Monoclinic LiRuO3 from first principles

The starting structure is a calculated one from the Alexandria database (agm003710327).

Structure relaxed by r2SCAN in our DFT code. Relaxed separately: PBEsol (our DFT code), the machine-learned potential MACE-MPA-0 and optPBE-vdW (VASP).

Computing times, on virtual CPUs of a shared AMD EPYC server
Method | k-points | One run
r2SCAN (our DFT code) | 6×11×5 | 60 s on 1 CPU
r2SCAN (VASP) | 6×11×5 | not given
PBEsol (our DFT code) | 6×11×5 | 30 s on 1 CPU
optPBE-vdW (VASP) | 6×11×5 | not given
TPSS (VASP) | 6×11×5 | not given
HSE06 (our DFT code) | 6×10×5 | 70 s on 4 CPUs
MACE-MPA-0 | n/a | under 1 s on 1 CPU
PBEsol+DMFT (w2dynamics) | 12×6×6 | not given
One run is the wall time to compute the 10-atom cell from scratch, at fixed geometry with those k-points, plus any analysis of its bands, orbitals and charges, which differs between methods. DMFT's k-points and times are for primitive cells, which can have fewer atoms, and one run covers its bands and all the iterations of its loop.

optPBE-vdW is a nonlocal van der Waals functional whose exchange was fitted to molecular dimers.

Property | r2SCAN | PBEsol | MACE-MPA-0 | optPBE-vdW
Formation energy (eV/atom) | −1.348 | −1.292 | −1.364 | −1.456
Volume per atom (Å³) | 11.52 | 11.55 | 12.60 | 11.77
Bulk modulus (GPa) | n/a | 62 | 66 | n/a
Shear modulus (GPa) | n/a | 26 | 21 | n/a
Debye temperature from elasticity (K) | n/a | 357 | 323 | n/a
Highest TO phonon at Γ (cm⁻¹) | n/a | 797 | 733 | n/a

It has no band gap in r2SCAN. It has none in HSE06 either. Dynamical mean-field theory (PBEsol+DMFT in w2dynamics; U = 4.8 eV and J = 0.62 eV on Ru d; a static U of 8 eV on O p) describes the paramagnet at 600 K. Such results depend on U and J, and some true Mott insulators stay metals. The paramagnet is a metal whose quasiparticles are damped, so its mass enhancement is rough. It has a mass enhancement of 1.7 and no large unscreened d moment.

At 0 K, PBEsol finds no imaginary vibration at the zone centre.

data_LiRuO3
_symmetry_space_group_name_H-M 'P21/m'
_symmetry_Int_Tables_number 11
_cell_length_a 5.41
_cell_length_b 3.009
_cell_length_c 7.126
_cell_angle_alpha 90
_cell_angle_beta 96.9
_cell_angle_gamma 90
loop_
_atom_site_label
_atom_site_fract_x
_atom_site_fract_y
_atom_site_fract_z
Li1 0.1137 0.75 0.3741
O1 0.8913 0.25 0.3431
O2 0.4372 0.75 0.2964
O3 0.6798 0.75 0.0273
Ru1 0.5991 0.25 0.1928

Li has 4 O at 1.90 to 2.02 Å; Ru has 6 O at 1.80 to 2.04 Å.